Relaxed structures: ScHfPtPd

One point defect at a time was put into ScHfPtPd: Pd vacancy; Pt-on-Hf antisite; Pt vacancy. The perfect cell has 32 atoms. Its lattice was held, and the atoms relaxed.

A neutral Pd vacancy in ScHfPtPd (F-43m), 32-atom cell, relaxed in r2SCAN:
{"group": "F-43m", "cell": {"a": 13.198}, "sites": [["Hf", "16e", 0.1242, 0.1242, 0.3758], ["Hf", "16e", 0.1261, 0.1261, 0.8739], ["Pd", "4c", 0.25, 0.25, 0.25], ["Pd", "24f", 0, 0, 0.2525], ["Pt", "4a", 0, 0, 0], ["Pt", "4b", 0, 0, 0.5], ["Pt", "24g", 0.0039, 0.25, 0.75], ["Sc", "16e", 0.1244, 0.1244, 0.1244], ["Sc", "16e", 0.1278, 0.1278, 0.6278]]}

A neutral Pd vacancy in ScHfPtPd (F-43m), 32-atom cell, relaxed in PBEsol:
{"group": "F-43m", "cell": {"a": 13.099}, "sites": [["Hf", "16e", 0.1241, 0.1241, 0.3759], ["Hf", "16e", 0.1262, 0.1262, 0.8738], ["Pd", "4c", 0.25, 0.25, 0.25], ["Pd", "24f", 0, 0, 0.2518], ["Pt", "4a", 0, 0, 0], ["Pt", "4b", 0, 0, 0.5], ["Pt", "24g", 0.002, 0.25, 0.75], ["Sc", "16e", 0.1243, 0.1243, 0.1243], ["Sc", "16e", 0.1281, 0.1281, 0.6281]]}

A neutral Pt-on-Hf antisite in ScHfPtPd (F-43m), 32-atom cell, relaxed in r2SCAN:
{"group": "F-43m", "cell": {"a": 13.198}, "sites": [["Hf", "4c", 0.25, 0.25, 0.25], ["Hf", "24f", 0, 0, 0.2492], ["Pd", "16e", 0.1143, 0.1143, 0.6143], ["Pd", "16e", 0.1309, 0.1309, 0.1309], ["Pt", "4d", 0.25, 0.25, 0.75], ["Pt", "16e", 0.1134, 0.1134, 0.8866], ["Pt", "16e", 0.1275, 0.1275, 0.3725], ["Sc", "4a", 0, 0, 0], ["Sc", "4b", 0, 0, 0.5], ["Sc", "24g", 0.0231, 0.25, 0.75]]}

A neutral Pt-on-Hf antisite in ScHfPtPd (F-43m), 32-atom cell, relaxed in PBEsol:
{"group": "F-43m", "cell": {"a": 13.099}, "sites": [["Hf", "4c", 0.25, 0.25, 0.25], ["Hf", "24f", 0, 0, 0.2492], ["Pd", "16e", 0.1158, 0.1158, 0.6158], ["Pd", "16e", 0.1305, 0.1305, 0.1305], ["Pt", "4d", 0.25, 0.25, 0.75], ["Pt", "16e", 0.1146, 0.1146, 0.8854], ["Pt", "16e", 0.1273, 0.1273, 0.3727], ["Sc", "4a", 0, 0, 0], ["Sc", "4b", 0, 0, 0.5], ["Sc", "24g", 0.0208, 0.25, 0.75]]}

A neutral Pt vacancy in ScHfPtPd (F-43m), 32-atom cell, relaxed in r2SCAN:
{"group": "F-43m", "cell": {"a": 13.198}, "sites": [["Hf", "16e", 0.1249, 0.1249, 0.8751], ["Hf", "16e", 0.1265, 0.1265, 0.3735], ["Pd", "4c", 0.25, 0.25, 0.25], ["Pd", "4d", 0.25, 0.25, 0.75], ["Pd", "24f", 0, 0, 0.2496], ["Pt", "4b", 0, 0, 0.5], ["Pt", "24g", 0.0013, 0.25, 0.25], ["Sc", "16e", 0.1213, 0.1213, 0.1213], ["Sc", "16e", 0.1256, 0.1256, 0.6256]]}

A neutral Pt vacancy in ScHfPtPd (F-43m), 32-atom cell, relaxed in PBEsol:
{"group": "F-43m", "cell": {"a": 13.099}, "sites": [["Hf", "16e", 0.1247, 0.1247, 0.8753], ["Hf", "16e", 0.1266, 0.1266, 0.3734], ["Pd", "4c", 0.25, 0.25, 0.25], ["Pd", "4d", 0.25, 0.25, 0.75], ["Pd", "24f", 0, 0, 0.2526], ["Pt", "4b", 0, 0, 0.5], ["Pt", "24g", 0.0013, 0.25, 0.25], ["Sc", "16e", 0.1209, 0.1209, 0.1209], ["Sc", "16e", 0.1259, 0.1259, 0.6259]]}
